Trigonal BaCuF6 from first principles

This crystal was built from CaCuF6 (C2/m) by replacing Ca by Ba.

Method
PBEsol: plane-wave DFT (GPAW), gave the structure
SevenNet-0: machine-learned potential, relaxed for itself

Computing times, on virtual CPUs of a shared Intel Xeon server
Method | k-points | One run
PBEsol (GPAW) | 8×8×8 | 2.3 min on 8 CPUs
r2SCAN (VASP) | 8×8×8 | not given
MS-PBEl (VASP) | 8×8×8 | not given
HSE06 (VASP) | 5×5×4 | not given
SevenNet-0 | n/a | under 1 s on 1 CPU
One run is the wall time to compute the 8-atom cell from scratch, at fixed geometry with those k-points, plus any analysis of its bands, orbitals and charges, which differs between methods.

PBEsol often misses the gap of magnetic compounds like this one. The density of states is a broadened average over interpolated bands, and can be 20% or more from the value at the Fermi level itself. The spins were started parallel, and another order may lie lower.

Properties
Formation energy (eV/atom): PBEsol gives −2.157, SevenNet-0 gives −2.178
Spin moment per atom (μB): PBEsol gives 0.12
Volume per atom (Å³): PBEsol gives 13.67, SevenNet-0 gives 14.22
Density of states at E_F (states/eV per atom): PBEsol gives 0.48

It has no band gap in PBEsol, and the states at the Fermi level are mainly F p and Cu d. PBEsol+DMFT in the program w2dynamics has no result, as its self-consistent loop didn't settle.

Stability
At 0 K, SevenNet-0 finds it unstable, with imaginary vibration at the zone centre (down to 37i cm⁻¹).

Structure
The crystal is trigonal (R-3m). Its primitive cell in fractional coordinates:
a, b, c = 4.852, 4.852, 4.852 Å; α, β, γ = 99.14°, 99.14°, 99.15°
F 0.2242 0.2242 0.5687
F 0.7758 0.7758 0.4313
F 0.7757 0.4313 0.7758
F 0.2243 0.5687 0.2242
F 0.5687 0.2243 0.2242
F 0.4313 0.7757 0.7758
Ba 0 0 0
Cu 0.5 0.5 0.5